Relaxed structures: RbAgH2Br4

Films of RbAgH2Br4 with (010) faces were cut to different thicknesses. Each has the bulk's composition, and bare surfaces. Indices refer to the conventional cell of the ordered crystal (I222). The in-plane lattice was held at the bulk's, and all atoms relaxed.

RbAgH2Br4 (I222), relaxed in r2SCAN+D3(BJ)-ATM:
{"group": "I222", "cell": {"a": 6.295, "b": 8.004, "c": 8.615}, "sites": [["Ag", "2c", 0, 0, 0.5], ["Br", "8k", 0.202, 0.358, 0.8116], ["H", "4j", 0, 0.5, 0.18], ["Rb", "2a", 0, 0, 0]]}

The (010) surface of RbAgH2Br4 (I222), 4.0 Å film, relaxed in HSE06:
8
Lattice="9.0131 0 0 0 6.3019 0 0 0 15.2856" pbc="T T F"
Br 7.226 1.328 6.575
Br 1.787 4.974 6.575
H 1.738 0 7.643
H 7.275 0 7.643
Ag 0 3.151 7.643
Rb 4.507 3.151 7.643
Br 1.787 1.328 8.711
Br 7.226 4.974 8.711

The (010) surface of RbAgH2Br4 (I222), 4.0 Å film, relaxed in PBEsol:
8
Lattice="8.7292 0 0 0 6.1504 0 0 0 15.2856" pbc="T T F"
Br 7.04 1.301 6.529
Br 1.689 4.85 6.529
H 1.641 0 7.643
H 7.088 0 7.643
Ag 0 3.075 7.643
Rb 4.365 3.075 7.643
Br 1.689 1.301 8.756
Br 7.04 4.85 8.756

The (010) surface of RbAgH2Br4 (I222), 4.0 Å film, relaxed in r2SCAN:
8
Lattice="8.7766 0 0 0 6.3065 0 0 0 15.2856" pbc="T T F"
Br 7.068 1.306 6.541
Br 1.709 5 6.541
H 1.654 0 7.643
H 7.123 0 7.643
Ag 0 3.153 7.643
Rb 4.388 3.153 7.643
Br 1.709 1.306 8.745
Br 7.068 5 8.745

The (010) surface of RbAgH2Br4 (I222), 4.0 Å film, relaxed in r2SCAN+D3(BJ)-ATM:
8
Lattice="8.6158 0 0 0 6.2946 0 0 0 15.2856" pbc="T T F"
Br 6.943 1.287 6.519
Br 1.673 5.007 6.519
H 1.619 0 7.643
H 6.996 0 7.643
Ag 0 3.147 7.643
Rb 4.308 3.147 7.643
Br 1.673 1.287 8.767
Br 6.943 5.007 8.767

The (010) surface of RbAgH2Br4 (I222), 8.1 Å film, relaxed in HSE06:
16
Lattice="9.0131 0 0 0 6.3019 0 0 0 19.323" pbc="T T F"
Br 7.021 1.466 6.048
Br 1.992 4.836 6.048
H 7.221 0.295 6.948
H 1.792 6.007 6.948
Ag 0 3.151 7.575
Br 1.656 1.299 8.3
Rb 4.507 3.151 8.279
Br 7.357 5.003 8.3
Rb 0 0 11.044
Br 6.162 1.852 11.023
Br 2.851 4.45 11.023
Ag 4.507 0 11.748
H 2.714 2.856 12.375
H 6.299 3.446 12.375
Br 2.515 1.685 13.275
Br 6.499 4.617 13.275

The (010) surface of RbAgH2Br4 (I222), 8.1 Å film, relaxed in PBEsol:
16
Lattice="8.7292 0 0 0 6.1504 0 0 0 19.323" pbc="T T F"
Br 6.989 1.389 6.332
Br 1.74 4.761 6.332
H 7.113 0.17 7.38
H 1.617 5.98 7.38
Ag 0 3.075 7.58
Rb 4.365 3.075 7.979
Br 1.601 1.224 8.578
Br 7.128 4.927 8.578
Br 5.966 1.852 10.745
Br 2.763 4.299 10.745
Rb 0 0 11.344
Ag 4.365 0 11.743
H 2.748 2.905 11.943
H 5.981 3.246 11.943
Br 2.624 1.686 12.991
Br 6.105 4.465 12.991

The (010) surface of RbAgH2Br4 (I222), 8.1 Å film, relaxed in r2SCAN:
16
Lattice="8.7766 0 0 0 6.3065 0 0 0 19.323" pbc="T T F"
Br 7.049 1.42 6.296
Br 1.728 4.887 6.296
H 7.149 0.257 7.285
H 1.627 6.05 7.285
Ag 0 3.153 7.906
Rb 4.388 3.153 7.993
Br 1.649 1.246 8.587
Br 7.127 5.061 8.587
Br 6.037 1.907 10.736
Br 2.739 4.399 10.736
Rb 0 0 11.33
Ag 4.388 0 11.417
H 2.761 2.897 12.038
H 6.016 3.41 12.038
Br 2.661 1.733 13.027
Br 6.116 4.573 13.027

The (010) surface of RbAgH2Br4 (I222), 8.1 Å film, relaxed in r2SCAN+D3(BJ)-ATM:
16
Lattice="8.6158 0 0 0 6.2946 0 0 0 19.323" pbc="T T F"
Br 6.974 1.406 6.348
Br 1.642 4.888 6.348
H 7.036 0.257 7.359
H 1.58 6.038 7.359
Rb 4.308 3.147 7.91
Ag 0 3.147 8.067
Br 1.649 1.222 8.673
Br 6.967 5.072 8.673
Br 5.957 1.925 10.649
Br 2.659 4.37 10.649
Ag 4.308 0 11.256
Rb 0 0 11.413
H 2.728 2.891 11.964
H 5.888 3.404 11.964
Br 2.666 1.741 12.975
Br 5.95 4.553 12.975

The (010) surface of RbAgH2Br4 (I222), 12.1 Å film, relaxed in r2SCAN+D3(BJ)-ATM:
24
Lattice="8.6158 0 0 0 6.2946 0 0 0 23.3603" pbc="T T F"
Br 7 1.368 6.428
Br 1.615 4.927 6.428
H 7.05 0.214 7.462
H 1.566 6.08 7.462
Rb 4.308 3.147 7.817
Ag 0 3.147 8.115
Br 1.648 1.227 8.763
Br 6.968 5.068 8.763
Br 5.95 1.864 10.559
Br 2.665 4.43 10.559
Rb 0 0 11.68
Ag 4.308 0 11.68
H 2.736 3.147 11.68
H 5.879 3.147 11.68
Br 2.665 1.864 12.801
Br 5.95 4.43 12.801
Br 6.968 1.227 14.598
Br 1.648 5.068 14.598
Ag 0 3.147 15.245
Rb 4.308 3.147 15.543
H 1.566 0.214 15.898
H 7.05 6.08 15.898
Br 1.615 1.368 16.932
Br 7 4.927 16.932
